Hexagonal Lu2NiSn3 from first principles

The starting structure is that of Lu2CoGa3 (P63/mmc), with Co replaced by Ni, and Ga replaced by Sn.

Method
VASP relaxed the atoms and the lattice in PBE, with PBE PAW potentials (Ni_pv, Sn_d, Lu_3), a 520 eV cutoff, Gaussian smearing of 0.1 eV and 3×3×4 k-points along the computed cell's own vectors. The spins are collinear and spin–orbit coupling is left out, so no moment has an orbital part. An atom's moment is the part within a sphere round it, so the atoms' moments needn't add up to the cell's.

Computing times, on virtual CPUs of a shared server
Method | k-points | Work | Runs | Total CPU time
PBE (VASP) | 3×3×4 | 1 cell of 24 atoms, relaxed | 6 | 9.7 h
A total includes any relaxation, mostly from another method's geometry, and further runs for band edges, spin states, other properties or references, whose cells and meshes can differ.

A machine-learned potential finds that the relaxed structure, once disturbed, distorts and gains about 26 meV per atom or more. The PBE formation energy is against the pure elements, each relaxed by the same method, and has no fitted corrections. In a test on known compounds, such values lay typically 0.05 eV per atom from measured enthalpies, and over 0.18 in one case of ten. It doesn't show whether the crystal is stable against other compounds.

Results
Net spin moment of the 24-atom cell: PBE gives 0.00 μB
Formation energy: PBE gives −0.374 eV/atom
Volume: PBE gives 22.90 Å³ per atom

In PBE the state given has no atom with a moment of 0.1 μB or more, and no gap or one of under 0.1 eV. Its spins started with sizes of 1.5 μB on Ni. The crystal was first relaxed from a start with parallel spins, and two other patterns of signs were then tried at that geometry. Both ended with much the same moments as the first. An order that wasn't tried may lie lower. The relaxation kept the symmetry of the atoms and their starting spins. Any distortions of under 0.02 Å were then averaged out.

Structure
The crystal is hexagonal, P63/mmc (No. 194), with a = 9.564 Å, c = 6.937 Å. These and the sites are of the conventional cell, and the computed one has 24 atoms.

Element | Site | Position | Spin moment in PBE (μB)
Ni | 4f | 1/3, 2/3, 0.0528 | 0.00
Sn | 12k | 0.1798, 0.3596, 0.0347 | 0.00
Lu | 2b | 0, 0, 1/4 | 0.00
Lu | 6h | 0.5335, 0.0670, 1/4 | 0.00